Magnetic moments of Li3GdCl6 (C2/c)

The starting structure is that of Li3ErBr6 (C2/c), with Er replaced by Gd, and Br replaced by Cl.

VASP relaxed the atoms and the lattice in PBE+U, with PBE PAW potentials (Li_sv, Cl, Gd), a 520 eV cutoff, Gaussian smearing of 0.05 eV, U = 6 eV on Gd f and 4×4×2 k-points along the computed cell's own vectors. The spins are collinear and spin–orbit coupling is left out, so no moment has an orbital part. An atom's moment is the part within a sphere round it, so the atoms' moments needn't add up to the cell's. In a test, a search of spin orders like the one below ended with antiparallel spins for three in four known antiferromagnets, and with parallel ones for seven in eight ferromagnets.

Computing times, on virtual CPUs of a shared Intel Xeon server
Method | k-points | Work | Runs | Total CPU time
PBE+U (VASP) | 4×4×2 | 1 cell of 20 atoms, relaxed | 3 | 4.5 h
A total includes any relaxation, mostly from another method's geometry, and further runs for band edges, spin states, other properties or references, whose cells and meshes can differ.

The PBE+U formation energy is against the pure elements, each relaxed by the same method. It includes the fitted corrections of Wang et al. (2021) that the Materials Project uses: −0.614 eV for each Cl. In a test on known compounds, such values lay typically 0.05 eV per atom from measured enthalpies, and over 0.18 in one case of ten. It doesn't show whether the crystal is stable against other compounds.

The crystal is monoclinic, C2/c (No. 15), with a = 6.624 Å, b = 11.433 Å, c = 12.430 Å, β = 99.4°. These and the sites are of the conventional cell, and the computed one has 20 atoms.

Element | Site | Position | Spin moment in PBE+U (μB)
Li | 8f | 0.2375, 0.4210, 0.0005 | 0.00
Li | 4e | 0, 0.4264, 1/4 | 0.00
Cl | 8f | 0.1244, 0.2634, 0.1192 | −0.01
Cl | 8f | 0.1372, 0.0740, 0.6186 | −0.01
Cl | 8f | 0.1152, 0.5789, 0.1200 | −0.01
Gd | 4d | 1/4, 3/4, 0 | 6.85

Net spin moment of the 20-atom cell: PBE+U gives 14.00 μB
Formation energy: PBE+U gives −2.374 eV/atom
Volume: PBE+U gives 23.21 Å³ per atom

In PBE+U the state given has parallel spins, and a gap at the computed k-points. Its spins started with sizes of 7 μB on Gd. The crystal was first relaxed from a start with parallel spins, and one other pattern of signs was then tried at that geometry. The first state is the one given. The other had antiparallel spins that cancel, and lay within 1 meV per atom of Gd of it, above or below. So small a difference leaves the true order open. The relaxation kept the symmetry of the atoms and their starting spins. Any distortions of under 0.02 Å were then averaged out.